Orthorhombic CsMn2F5 from first principles

The starting structure is that of CsPd2F5 (Imma), with Pd replaced by Mn.

Method
VASP relaxed the atoms and the lattice in PBE+U, with PBE PAW potentials (F, Mn_pv, Cs_sv), a 520 eV cutoff, Gaussian smearing of 0.05 eV, U = 3.9 eV on Mn d and 4×4×4 k-points along the computed cell's own vectors. r2SCAN was run once at that geometry, with no U, from the same starting spins. The spins are collinear and spin–orbit coupling is left out, so no moment has an orbital part. An atom's moment is the part within a sphere round it, so the atoms' moments needn't add up to the cell's. In a test, such moments on V to Ni lay typically 0.2 to 0.4 μB from measured ordered moments. In a test, a search of spin orders like the one below ended with antiparallel spins for three in four known antiferromagnets, and with parallel ones for seven in eight ferromagnets.

Computing times, on virtual CPUs of a shared Intel Xeon server
Method | k-points | Work | Runs | Total CPU time
PBE+U (VASP) | 4×4×4 | 1 cell of 16 atoms, relaxed | 6 | 4.3 h
r2SCAN (VASP) | 4×4×4 | 1 cell of 16 atoms, fixed geometry | 1 | 2.7 h
A total includes any relaxation, mostly from another method's geometry, and further runs for band edges, spin states, other properties or references, whose cells and meshes can differ.

A machine-learned potential finds that the relaxed structure, once disturbed, distorts and gains about 72 meV per atom or more. The PBE+U formation energy is against the pure elements, each relaxed by the same method but with no U on Mn. It includes the fitted corrections of Wang et al. (2021) that the Materials Project uses: −0.462 eV for each F and −1.668 eV for each Mn. In a test on known compounds, such values lay typically 0.05 eV per atom from measured enthalpies, and over 0.18 in one case of ten. It doesn't show whether the crystal is stable against other compounds.

Structure
The crystal is orthorhombic (Imma). Its 16-atom cell in fractional coordinates:
a, b, c = 7.646, 7.646, 7.646 Å; α, β, γ = 127.83°, 117.88°, 85.36°
F 0.4463 0.1435 0.8363
F 0.5537 0.39 0.6972
F 0.1927 0.8565 0.8028
F 0.8073 0.61 0.6637
F 0.5537 0.8565 0.1637
F 0.4463 0.61 0.3028
F 0.8223 0.5723 0.25
F 0.1777 0.4277 0.75
F 0.1927 0.39 0.3363
F 0.8073 0.1435 0.1972
Mn 0.5 0.5 0.5
Mn 0.5 0 0
Mn 0.5 0.5 0
Mn 0 0.5 0.5
Cs 0.8656 0.1156 0.75
Cs 0.1344 0.8844 0.25

Spin moments in μB, in the same order of atoms:
PBE+U: −0.01 0.04 −0.04 0.01 −0.01 0.04 0.00 0.00 0.01 −0.04 4.59 −4.59 4.67 −4.67 0.00 0.00
r2SCAN: −0.01 0.06 −0.06 0.01 −0.01 0.06 0.00 0.00 0.01 −0.06 4.50 −4.50 4.61 −4.61 0.00 0.00

Results
Net spin moment of the 16-atom cell: PBE+U gives 0.00 μB, r2SCAN gives 0.00 μB
Formation energy: PBE+U gives −2.899 eV/atom
Volume: PBE+U gives 18.64 Å³ per atom

In PBE+U the state given has antiparallel spins that cancel, and a gap at the computed k-points. Its spins started with sizes of 5 μB on Mn. The crystal was first relaxed from a start with parallel spins, and two other patterns of signs were then tried at that geometry. The lower lay 24 meV per atom of Mn below the first state, so it was relaxed in its turn and is the one given. The first had parallel spins, with a net moment of 20.00 μB for this cell. An order that wasn't tried may lie lower. The relaxation kept the symmetry of the atoms and their starting spins. Any distortions of under 0.02 Å were then averaged out.